Crystal record: InAlO3 (Cc)

The starting structure is that of Al2O3 (Cmc2_1), with half of the Al replaced by In in one ordered arrangement.

Method
The geometry is from PBE (Quantum ESPRESSO, 50 Ry cutoff) under symmetry constraints. Values from the machine-learned potential SevenNet-0 follow a separate relaxation.

Computing times, on virtual CPUs of a shared server
Method | k-points | One run
PBE (Quantum ESPRESSO) | 5×5×5 | 2.5 min on 2 CPUs
SevenNet-0 | n/a | under 1 s on 1 CPU
One run is the wall time to compute the 10-atom cell from scratch, at fixed geometry with those k-points, plus any analysis of its bands, orbitals and charges, which differs between methods.

Properties
Property | Method and value
Band gap (eV) | PBE gives 2.27
Formation energy (eV/atom) | PBE gives −2.178, SevenNet-0 gives −2.233
Volume per atom (Å³) | PBE gives 15.41, SevenNet-0 gives 15.50
Bulk modulus (GPa) | PBE gives 87, SevenNet-0 gives 85
Harmonic-mean electron mass (m_e) | PBE gives 0.386
Shear modulus (GPa) | PBE gives 40, SevenNet-0 gives 38
Debye temperature from elasticity (K) | PBE gives 416, SevenNet-0 gives 406
Highest TO phonon at Γ (cm⁻¹) | PBE gives 778, SevenNet-0 gives 769

In PBE the gap is indirect; the valence edge is mainly O p; the conduction edge is mainly In s and O s.

Stability
At 0 K, PBE finds no imaginary vibration at the zone centre.

Structure
The crystal is monoclinic, Cc (No. 9), with a = 9.874 Å, b = 6.128 Å, c = 5.445 Å, β = 110.7°. Its sites are O 4a (0.009, 0.089, 0.049), 4a (0.254, 0.397, 0.098), 4a (0.265, 0.144, 0.581); Al 4a (0.320, 0.380, 0.454); In 4a (0.152, 0.125, 0.846). Al has 4 O at 1.76 to 1.82 Å; In has 5 O at 2.09 to 2.17 Å.